Crystal record: MgSc2O (R3m)

The starting structure is a calculated one from the Alexandria database (agm005104385).

r2SCAN: meta-GGA DFT (our DFT code), gave the structure
HSE06: hybrid DFT (our DFT code), at the r2SCAN geometry
PBEsol: plane-wave DFT (our DFT code), relaxed for itself
MACE-MPA-0: machine-learned potential, relaxed for itself

Computing times, on virtual CPUs of a shared AMD EPYC server
Method | k-points | One run
r2SCAN (our DFT code) | 14×14×14 | 96 s on 1 CPU
r2SCAN (VASP) | 14×14×14 | not given
PBEsol (our DFT code) | 14×14×14 | 46 s on 1 CPU
v2-sregTM (VASP) | 14×14×14 | not given
r2SCAN+D3(BJ) (our DFT code) | 14×14×14 | 45 s on 1 CPU
HSE06 (our DFT code) | 13×13×13 | 62 s on 12 CPUs
MACE-MPA-0 | n/a | under 1 s on 1 CPU
One run is the wall time to compute the 4-atom cell from scratch, at fixed geometry with those k-points, plus any analysis of its bands, orbitals and charges, which differs between methods.

The Fermi velocity is from interpolated bands, which at times puts it 10 to 20% too low. HSE06 tends to make a metal's bands too wide and its moments too large, so a GGA is often nearer to measurement. The density of states is a broadened average over interpolated bands, and can be 20% or more from the value at the Fermi level itself.

{"space_group": "R3m (No. 160, hexagonal axes)", "abc_angstrom": [3.225, 3.225, 23.166], "angles": [90, 90, 120], "sites": [["O", "3a", 0, 0, 0.3847], ["Mg", "3a", 0, 0, 0.5529], ["Sc", "3a", 0, 0, 0.0002], ["Sc", "3a", 0, 0, 0.7709]]}

Formation energy (eV/atom): r2SCAN gives −1.560, PBEsol gives −1.523, MACE-MPA-0 gives −1.519
Volume per atom (Å³): r2SCAN gives 17.38, PBEsol gives 16.99, MACE-MPA-0 gives 17.26
Bulk modulus (GPa): PBEsol gives 81, MACE-MPA-0 gives 81
Density of states at E_F (states/eV per atom): r2SCAN gives 0.76, HSE06 gives 0.59, PBEsol gives 0.75
Shear modulus (GPa): PBEsol gives 22, MACE-MPA-0 gives 34
Debye temperature from elasticity (K): PBEsol gives 344, MACE-MPA-0 gives 427
Highest phonon at Γ (cm⁻¹): PBEsol gives 444, MACE-MPA-0 gives 364
Mean Fermi velocity (10⁵ m/s): r2SCAN gives 2.8, HSE06 gives 3.6, PBEsol gives 2.7

It has no band gap in r2SCAN, and the states at the Fermi level are mainly Sc d. It has none in HSE06 either.

At 0 K, PBEsol finds no imaginary vibration at the zone centre.